Relaxed structures: TaNbAl6

One point defect at a time was put into strained TaNbAl6: Al vacancy (site 1 of 3); Nb vacancy; Nb-on-Ta antisite. The perfect cell has 32 atoms. Its lattice was held, and the atoms relaxed.

TaNbAl6 (Cmmm), under -0.75% of biaxial strain in the (010) plane ({001} on the underlying tetragonal axes), relaxed in PBEsol:
{"group": "Cmmm", "cell": {"a": 5.37, "b": 8.559, "c": 5.37}, "sites": [["Al", "2b", 0, 0.5, 0], ["Al", "2d", 0, 0, 0.5], ["Al", "8m", 0.25, 0.25, 0.2498], ["Nb", "2c", 0, 0.5, 0.5], ["Ta", "2a", 0, 0, 0]]}

A neutral Al vacancy (site 1 of 3) in TaNbAl6 (Cmmm), under -0.75% of biaxial strain in the (010) plane ({001} on the underlying tetragonal axes), 32-atom cell, relaxed in PBEsol:
{"group": "Fmmm", "cell": {"a": 10.74, "b": 10.74, "c": 17.117}, "sites": [["Al", "4a", 0, 0, 0], ["Al", "8c", 0, 0.25, 0.25], ["Al", "8d", 0.25, 0, 0.25], ["Al", "8e", 0.25, 0.25, 0], ["Al", "32p", 0.1232, 0.1234, 0.3782], ["Al", "32p", 0.1255, 0.1255, 0.1248], ["Nb", "8f", 0.25, 0.25, 0.25], ["Nb", "8g", 0.2477, 0, 0], ["Ta", "8h", 0, 0.2478, 0], ["Ta", "8i", 0, 0, 0.2513]]}

A neutral Nb vacancy in TaNbAl6 (Cmmm), under -0.75% of biaxial strain in the (010) plane ({001} on the underlying tetragonal axes), 32-atom cell, relaxed in PBEsol:
{"group": "Fmmm", "cell": {"a": 10.74, "b": 10.74, "c": 17.117}, "sites": [["Al", "8f", 0.25, 0.25, 0.25], ["Al", "8g", 0.2381, 0, 0.5], ["Al", "8h", 0, 0.2381, 0.5], ["Al", "8i", 0, 0, 0.2523], ["Al", "32p", 0.1242, 0.1241, 0.1236], ["Al", "32p", 0.1266, 0.1266, 0.3737], ["Nb", "4a", 0, 0, 0], ["Nb", "8c", 0, 0.25, 0.25], ["Ta", "8d", 0.25, 0, 0.25], ["Ta", "8e", 0.25, 0.25, 0]]}

A neutral Nb-on-Ta antisite in TaNbAl6 (Cmmm), under -0.75% of biaxial strain in the (010) plane ({001} on the underlying tetragonal axes), 32-atom cell, relaxed in PBEsol:
{"group": "Fmmm", "cell": {"a": 10.74, "b": 10.74, "c": 17.117}, "sites": [["Al", "8f", 0.25, 0.25, 0.25], ["Al", "8g", 0.2497, 0, 0], ["Al", "8h", 0, 0.2497, 0], ["Al", "8i", 0, 0, 0.2499], ["Al", "32p", 0.1248, 0.1249, 0.375], ["Al", "32p", 0.125, 0.1251, 0.1252], ["Nb", "4a", 0, 0, 0], ["Nb", "8d", 0.25, 0, 0.25], ["Nb", "8e", 0.25, 0.25, 0], ["Ta", "4b", 0, 0, 0.5], ["Ta", "8c", 0, 0.25, 0.25]]}
